Ti4Nb2CN5 (C2/m)

The starting structure is that of TiN (Fm-3m), with 1/6 of the N replaced by C and 1/3 of the Ti replaced by Nb in one ordered arrangement.

The geometry is from r2SCAN (our DFT code, 500 eV cutoff) under symmetry constraints. Single-point runs followed with the hybrid HSE06 (our DFT code). Values from PBEsol (our DFT code) follow a separate relaxation.

Computing times, on virtual CPUs of a shared AMD EPYC server
Method | k-points | One run
r2SCAN (our DFT code) | 11×11×11 | 2.7 min on 2 CPUs
r2SCAN (VASP) | 11×11×11 | not given
PBEsol (our DFT code) | 11×11×11 | 89 s on 2 CPUs
r2SCAN+D3(BJ) (our DFT code) | 11×11×11 | 3.3 min on 4 CPUs
HSE06 (our DFT code) | 10×10×10 | 3 min on 16 CPUs
HSEsol (our DFT code) | 10×10×10 | 3.5 min on 16 CPUs
One run is the wall time to compute the 12-atom cell from scratch, at fixed geometry with those k-points, plus any analysis of its bands, orbitals and charges, which differs between methods.

The formation energy's elemental references include diamond-cubic C. HSE06 tends to make a metal's bands too wide and its moments too large, so a GGA is often nearer to measurement. The density of states is a broadened average over interpolated bands, and can be 20% or more from the value at the Fermi level itself.

The crystal is monoclinic (C2/m). Its primitive cell in extended XYZ format, in Å:
12
Lattice="0 -3.0409 0 -5.0654 1.5205 -0.0029 -1.386 1.5205 -7.8045" pbc="T T T"
C -3.226 1.52 -3.904
N -3.767 0 -6.544
N 0 0 0
N -2.684 0 -1.263
N -0.507 -1.52 -2.617
N -5.944 1.52 -5.19
Ti -4.585 0 -4.543
Ti -5.084 1.52 -7.166
Ti -1.368 -1.52 -0.641
Ti -1.866 0 -3.264
Nb -4.113 -1.52 -1.976
Nb -2.339 1.52 -5.832

Property | r2SCAN | HSE06 | PBEsol
Formation energy (eV/atom) | −1.576 | n/a | −1.558
Volume per atom (Å³) | 10.02 | n/a | 9.81
Bulk modulus (GPa) | n/a | n/a | 306
Density of states within 0.4 eV of E_F (states/eV per atom) | 0.40 | 0.33 | 0.40

It has no band gap in r2SCAN, and the states at the Fermi level are mainly Ti d and Nb d. It has none in HSE06 or HSEsol either.

At 0 K, PBEsol finds no imaginary vibration at the zone centre, though the machine-learned potential PET-OMAD-S finds it unstable, with imaginary vibration in a supercell of 48 atoms (down to 31i cm⁻¹).